Relaxed structures: GeSb2S2Te2

Shear strain was applied to GeSb2S2Te2 between [11-20] and [0001]. The strain is the decrease of the right angle between them, in hundredths of a radian. Indices refer to the conventional cell of the ordered crystal (R3m). Only the atoms relaxed in the strained cells.

GeSb2S2Te2 (R3m), relaxed in LDA (CP2K):
{"group": "R3m", "cell": {"a": 4.032, "c": 38.216}, "sites": [["Ge", "3a", 0, 0, 0.4332], ["S", "3a", 0, 0, 0.2833], ["S", "3a", 0, 0, 0.8705], ["Sb", "3a", 0, 0, 0.5726], ["Sb", "3a", 0, 0, 0.9942], ["Te", "3a", 0, 0, 0.1382], ["Te", "3a", 0, 0, 0.7081]]}

GeSb2S2Te2 (R3m), +1.2% shear strain between [11-20] and [0001], relaxed in r2SCAN+rVV10 (our DFT code):
7
Lattice="-2.0241 -0.0124 3.5059 -4.0483 -0.0248 0 1.9456 -13.3554 -1.1686" pbc="T T T"
Te -0.092 -11.803 0
S 0.011 -5.019 0.001
Sb -0.004 -0.243 0
Ge -2.1 -9.439 1.168
Sb -2.016 -3.701 1.17
Te -4.131 -7.983 2.336
S -4.048 -1.991 2.337

GeSb2S2Te2 (R3m), +1.2% shear strain between [11-20] and [0001], relaxed in rVV10 (our DFT code):
7
Lattice="-2.0695 -0.0124 3.5845 -4.139 -0.0248 0 1.9892 -13.3756 -1.1948" pbc="T T T"
Te -0.095 -11.823 0
S 0.002 -5.116 0.001
Sb -0.006 -0.261 0
Ge -2.136 -9.355 1.193
Sb -2.069 -3.778 1.197
Te -4.21 -7.875 2.388
S -4.144 -2.031 2.39

GeSb2S2Te2 (R3m), +2.4% shear strain between [11-20] and [0001], relaxed in r2SCAN+rVV10 (our DFT code):
7
Lattice="-2.0241 -0.0248 3.5059 -4.0483 -0.0496 0 1.867 -13.343 -1.1686" pbc="T T T"
Te -0.182 -11.803 0
S 0.023 -5.014 0.005
Sb -0.006 -0.242 0.002
Ge -2.182 -9.456 1.16
Sb -2.004 -3.71 1.177
Te -4.218 -8.014 2.328
S -4.047 -2.013 2.339

GeSb2S2Te2 (R3m), +2.4% shear strain between [11-20] and [0001], relaxed in rVV10 (our DFT code):
7
Lattice="-2.0695 -0.0248 3.5845 -4.139 -0.0497 0 1.9089 -13.3632 -1.1948" pbc="T T T"
Te -0.192 -11.824 0
S 0.004 -5.113 0.004
Sb -0.014 -0.261 0
Ge -2.199 -9.369 1.189
Sb -2.07 -3.788 1.201
Te -4.279 -7.903 2.384
S -4.15 -2.055 2.391

GeSb2S2Te2 (R3m), +3.6% shear strain between [11-20] and [0001], relaxed in r2SCAN+rVV10 (our DFT code) (doubtful: two programs disagree under rVV10):
7
Lattice="-2.0241 -0.0372 3.5059 -4.0483 -0.0744 0 1.7885 -13.3306 -1.1686" pbc="T T T"
Te -0.272 -11.802 0
S 0.038 -5.006 0.012
Sb -0.006 -0.24 0.004
Ge -2.268 -9.48 1.149
Sb -1.989 -3.716 1.188
Te -4.311 -8.05 2.317
S -4.044 -2.033 2.342

GeSb2S2Te2 (R3m), +3.6% shear strain between [11-20] and [0001], relaxed in rVV10 (our DFT code) (doubtful: two programs disagree under rVV10):
7
Lattice="-2.0695 -0.0373 3.5845 -4.139 -0.0745 0 1.8286 -13.3507 -1.1948" pbc="T T T"
Te -0.286 -11.825 -0.001
S 0.009 -5.107 0.009
Sb -0.019 -0.261 0.002
Ge -2.269 -9.387 1.182
Sb -2.066 -3.796 1.209
Te -4.355 -7.934 2.376
S -4.153 -2.077 2.392

GeSb2S2Te2 (R3m), +3.6% shear strain between [11-20] and [0001], relaxed in LDA (CP2K):
7
Lattice="-2.0156 -0.0355 3.4911 -4.0311 -0.0709 0 1.7809 -12.7066 -1.1637" pbc="T T T"
Te -0.264 -11.16 -0.002
S 0.002 -4.936 0.009
Sb -0.008 -0.221 0.001
Ge -2.222 -8.976 1.152
Sb -2.013 -3.621 1.176
Te -4.249 -7.548 2.315
S -4.043 -1.977 2.331
